Relaxed structures: Mg2Zn3O5

In Mg2Zn3O5, one Zn atom in 9 (site 2 of 3) was replaced by Fe or Ga. All runs used one cell of 30 atoms, in which the atoms and the lattice relaxed.

Mg2Zn3O5 (Cm), relaxed in PBE (VASP):
{"group": "Cm", "cell": {"a": 10.803, "b": 3.275, "c": 7.993, "beta": 119.6}, "sites": [["Mg", "2a", 0.1017, 0.5, 0.4012], ["Mg", "2a", 0.2017, 0, 0.802], ["O", "2a", 0.0015, 0, 0.7497], ["O", "2a", 0.1, 0.5, 0.1519], ["O", "2a", 0.1971, 0, 0.55], ["O", "2a", 0.2982, 0.5, 0.947], ["O", "2a", 0.402, 0, 0.3505], ["Zn", "2a", 0.3004, 0.5, 0.1994], ["Zn", "2a", 0.3975, 0, 0.5992], ["Zn", "2a", 0.4998, 0.5, 0.9992]]}

Fe substituting for Zn (site 2 of 3) in Mg2Zn3O5 (Cm), 1 in 9, spin-polarized, relaxed in PBE (VASP):
30
Lattice="6.593 -3.1256 0.016 3.7476 6.2604 0.016 -3.7605 -1.14 6.97" pbc="T T T"
Zn 5.639 0.006 0.021
Zn 4.693 3.127 0.021
O 6.581 -1.42 1.074
O 5.629 1.706 1.088
O 4.685 4.835 1.074
Zn 2.83 -0.857 1.391
Zn 1.878 2.285 1.391
Zn 7.526 2.282 1.42
O 3.786 -2.264 2.459
O 2.819 0.855 2.464
O 1.892 3.986 2.459
Mg 5.657 -1.692 2.807
Mg 4.709 1.428 2.822
Mg 3.765 4.549 2.807
O -0.012 -0.003 3.823
O 5.615 -0.007 3.859
O 4.666 3.124 3.859
Zn 2.805 -2.562 4.189
Fe 1.861 0.564 4.191
Zn 0.911 3.689 4.189
O -2.801 -0.849 5.219
O 2.837 -0.822 5.246
O 1.903 2.259 5.246
Mg -0.93 -0.282 5.587
Mg 4.723 -0.275 5.617
Mg 3.775 2.851 5.617
O -0.006 -1.705 6.604
O -0.952 1.415 6.604
O 4.692 1.423 6.631
Zn 6.582 1.995 6.993

Ga substituting for Zn (site 2 of 3) in Mg2Zn3O5 (Cm), 1 in 9, relaxed in PBE (VASP):
30
Lattice="6.6163 -3.1484 -0.0046 3.7543 6.2923 -0.0046 -3.7968 -1.151 6.9639" pbc="T T T"
Zn 5.645 -0.003 0.012
Zn 4.693 3.137 0.012
O 6.602 -1.433 1.044
O 4.695 4.858 1.044
O 5.631 1.707 1.064
Zn 2.838 -0.888 1.381
Zn 1.867 2.314 1.381
Zn 7.542 2.286 1.377
O 3.812 -2.288 2.446
O 1.9 4.019 2.446
O 2.796 0.848 2.527
Mg 5.675 -1.701 2.774
Mg 4.724 1.432 2.802
Mg 3.775 4.566 2.774
O 0.062 0.019 3.844
O 5.616 -0.021 3.829
O 4.659 3.136 3.829
Zn 2.803 -2.605 4.153
Ga 1.865 0.565 4.173
Zn 0.885 3.723 4.153
O -2.818 -0.854 5.208
O 2.784 -0.785 5.169
O 1.88 2.199 5.169
Mg -0.959 -0.291 5.595
Mg 4.714 -0.286 5.582
Mg 3.762 2.855 5.582
O -0.041 -1.729 6.586
O -0.995 1.415 6.586
O 4.675 1.417 6.579
Zn 6.571 1.992 6.939
